Relaxed structures: NbRu3

A uniaxial stress strained NbRu3 along [110]. Positive strain is tensile. The atoms and the rest of the lattice relaxed, so that the only stress is the imposed one.

NbRu3 (Pm-3m), -2.4% uniaxial strain along [110], relaxed in r2SCAN (VASP):
{"group": "Cmmm", "cell": {"a": 5.349, "b": 5.487, "c": 3.927}, "sites": [["Nb", "2a", 0, 0, 0], ["Ru", "2b", 0, 0.5, 0], ["Ru", "4f", 0.25, 0.25, 0.5]]}

NbRu3 (Pm-3m), -2.4% uniaxial strain along [110], relaxed in PBEsol (VASP):
{"group": "Cmmm", "cell": {"a": 5.315, "b": 5.454, "c": 3.901}, "sites": [["Nb", "2a", 0, 0, 0], ["Ru", "2b", 0, 0.5, 0], ["Ru", "4f", 0.25, 0.25, 0.5]]}

NbRu3 (Pm-3m), -1.2% uniaxial strain along [110], relaxed in r2SCAN (VASP):
{"group": "Cmmm", "cell": {"a": 5.415, "b": 5.482, "c": 3.902}, "sites": [["Nb", "2a", 0, 0, 0], ["Ru", "2b", 0, 0.5, 0], ["Ru", "4f", 0.25, 0.25, 0.5]]}

NbRu3 (Pm-3m), -1.2% uniaxial strain along [110], relaxed in PBEsol (VASP):
{"group": "Cmmm", "cell": {"a": 5.38, "b": 5.449, "c": 3.877}, "sites": [["Nb", "2a", 0, 0, 0], ["Ru", "2b", 0, 0.5, 0], ["Ru", "4f", 0.25, 0.25, 0.5]]}

NbRu3 (Pm-3m), +1.2% uniaxial strain along [110], relaxed in r2SCAN (VASP):
{"group": "Cmmm", "cell": {"a": 5.481, "b": 5.546, "c": 3.846}, "sites": [["Nb", "2a", 0, 0, 0], ["Ru", "2b", 0, 0.5, 0], ["Ru", "4f", 0.25, 0.25, 0.5]]}

NbRu3 (Pm-3m), +1.2% uniaxial strain along [110], relaxed in PBEsol (VASP):
{"group": "Cmmm", "cell": {"a": 5.445, "b": 5.511, "c": 3.823}, "sites": [["Nb", "2a", 0, 0, 0], ["Ru", "2b", 0, 0.5, 0], ["Ru", "4f", 0.25, 0.25, 0.5]]}

NbRu3 (Pm-3m), +2.4% uniaxial strain along [110], relaxed in r2SCAN (VASP):
{"group": "Cmmm", "cell": {"a": 5.48, "b": 5.612, "c": 3.82}, "sites": [["Nb", "2a", 0, 0, 0], ["Ru", "2b", 0, 0.5, 0], ["Ru", "4f", 0.25, 0.25, 0.5]]}

NbRu3 (Pm-3m), +2.4% uniaxial strain along [110], relaxed in PBEsol (VASP):
{"group": "Cmmm", "cell": {"a": 5.444, "b": 5.576, "c": 3.798}, "sites": [["Nb", "2a", 0, 0, 0], ["Ru", "2b", 0, 0.5, 0], ["Ru", "4f", 0.25, 0.25, 0.5]]}

NbRu3 (Pm-3m), +2.4% uniaxial strain along [110], other dimensions held, relaxed in r2SCAN (VASP):
{"group": "Cmmm", "cell": {"a": 5.48, "b": 5.612, "c": 3.875}, "sites": [["Nb", "2a", 0, 0, 0], ["Ru", "2b", 0, 0.5, 0], ["Ru", "4f", 0.25, 0.25, 0.5]]}

NbRu3 (Pm-3m), +2.4% uniaxial strain along [110], other dimensions held, relaxed in PBEsol (VASP):
{"group": "Cmmm", "cell": {"a": 5.446, "b": 5.576, "c": 3.851}, "sites": [["Nb", "2a", 0, 0, 0], ["Ru", "2b", 0, 0.5, 0], ["Ru", "4f", 0.25, 0.25, 0.5]]}
